Relaxed structures: Ag2HgGeS2Te2

The Ag and Hg atoms of Ag2HgGeS2Te2 were arranged in different patterns on the sites that they share. All patterns used one cell of 16 atoms with 6 of these sites, and the atoms and the lattice relaxed.

Ag2HgGeS2Te2 (Fmm2), relaxed in r2SCAN (VASP):
{"group": "Fmm2", "cell": {"a": 8.461, "b": 8.78, "c": 11.92}, "sites": [["Ag", "8b", 0.25, 0.25, 0.4984], ["Ge", "4a", 0, 0, 0.292], ["Hg", "4a", 0, 0, 0.7653], ["S", "8d", 0.2208, 0, 0.3966], ["Te", "8c", 0, 0.2261, 0.1511]]}

Ag2HgGeS2Te2 (C2), relaxed in PBEsol (VASP):
{"group": "C2", "cell": {"a": 8.435, "b": 11.681, "c": 5.934, "beta": 133.34}, "sites": [["Ag", "2a", 0, 0.2109, 0], ["Ag", "2b", 0, 0.021, 0.5], ["Ge", "2a", 0, 0.72, 0], ["Hg", "2b", 0, 0.4785, 0.5], ["S", "4c", 0.2197, 0.6115, 0.9914], ["Te", "4c", 0.2236, 0.8485, 0.4906]]}

Ag2HgGeS2Te2 (Ama2), unstable to distortion according to a learned potential, relaxed in PBEsol (VASP):
{"group": "Ama2", "cell": {"a": 8.427, "b": 8.649, "c": 11.688}, "sites": [["Ag", "4a", 0, 0, 0.7541], ["Ag", "4b", 0.25, 0.2594, 0.9595], ["Ge", "4b", 0.25, 0.2344, 0.4719], ["Hg", "4a", 0, 0, 0.2476], ["S", "8c", 0.0262, 0.2516, 0.3614], ["Te", "4b", 0.25, 0.002, 0.6062], ["Te", "4b", 0.25, 0.4938, 0.5884]]}

Ag2HgGeS2Te2 (Aem2), relaxed in PBEsol (VASP):
{"group": "Aem2", "cell": {"a": 8.4, "b": 8.67, "c": 11.687}, "sites": [["Ag", "4a", 0, 0, 0.2704], ["Ag", "4c", 0.2383, 0.25, 0.9617], ["Ge", "4c", 0.2609, 0.25, 0.4703], ["Hg", "4b", 0.5, 0, 0.23], ["S", "4c", 0.04, 0.25, 0.361], ["S", "4c", 0.4888, 0.25, 0.3606], ["Te", "8d", 0.2284, 0.0065, 0.5982]]}
